Relaxed structures: MgZnO2

Hydrostatic pressure was applied to MgZnO2. The atoms and the lattice relaxed at each pressure.

MgZnO2 (C2/m), relaxed in r2SCAN (VASP):
{"group": "C2/m", "cell": {"a": 9.946, "b": 2.999, "c": 5.183, "beta": 100.06}, "sites": [["Mg", "4i", 0.1229, 0, 0.3733], ["O", "2a", 0, 0, 0], ["O", "2d", 0, 0.5, 0.5], ["O", "4i", 0.2475, 0.5, 0.2574], ["Zn", "4i", 0.1273, 0.5, 0.8753]]}

MgZnO2 (C2/m), at 2.5 GPa, relaxed in r2SCAN (VASP):
{"group": "C2/m", "cell": {"a": 9.901, "b": 2.985, "c": 5.16, "beta": 100.05}, "sites": [["Mg", "4i", 0.1228, 0, 0.3733], ["O", "2a", 0, 0, 0], ["O", "2d", 0, 0.5, 0.5], ["O", "4i", 0.2474, 0.5, 0.2577], ["Zn", "4i", 0.1274, 0.5, 0.8752]]}

MgZnO2 (C2/m), at 2.5 GPa, relaxed in PBEsol (VASP):
{"group": "C2/m", "cell": {"a": 9.911, "b": 2.989, "c": 5.163, "beta": 100.0}, "sites": [["Mg", "4i", 0.1226, 0, 0.3728], ["O", "2a", 0, 0, 0], ["O", "2d", 0, 0.5, 0.5], ["O", "4i", 0.2477, 0.5, 0.257], ["Zn", "4i", 0.1275, 0.5, 0.8753]]}

MgZnO2 (C2/m), at 5 GPa, relaxed in r2SCAN (VASP):
{"group": "C2/m", "cell": {"a": 9.859, "b": 2.972, "c": 5.139, "beta": 100.05}, "sites": [["Mg", "4i", 0.1229, 0, 0.3734], ["O", "2a", 0, 0, 0], ["O", "2d", 0, 0.5, 0.5], ["O", "4i", 0.2474, 0.5, 0.2579], ["Zn", "4i", 0.1273, 0.5, 0.8751]]}

MgZnO2 (C2/m), at 5 GPa, relaxed in PBEsol (VASP):
{"group": "C2/m", "cell": {"a": 9.867, "b": 2.976, "c": 5.14, "beta": 100.0}, "sites": [["Mg", "4i", 0.1226, 0, 0.3729], ["O", "2a", 0, 0, 0], ["O", "2d", 0, 0.5, 0.5], ["O", "4i", 0.2476, 0.5, 0.2573], ["Zn", "4i", 0.1275, 0.5, 0.8753]]}

MgZnO2 (C2/m), at 10 GPa, relaxed in r2SCAN (VASP):
{"group": "C2/m", "cell": {"a": 9.781, "b": 2.948, "c": 5.101, "beta": 100.05}, "sites": [["Mg", "4i", 0.1229, 0, 0.3735], ["O", "2a", 0, 0, 0], ["O", "2d", 0, 0.5, 0.5], ["O", "4i", 0.2473, 0.5, 0.2583], ["Zn", "4i", 0.1273, 0.5, 0.8751]]}

MgZnO2 (C2/m), at 10 GPa, relaxed in PBEsol (VASP):
{"group": "C2/m", "cell": {"a": 9.787, "b": 2.951, "c": 5.099, "beta": 100.0}, "sites": [["Mg", "4i", 0.1225, 0, 0.373], ["O", "2a", 0, 0, 0], ["O", "2d", 0, 0.5, 0.5], ["O", "4i", 0.2475, 0.5, 0.2579], ["Zn", "4i", 0.1276, 0.5, 0.8752]]}
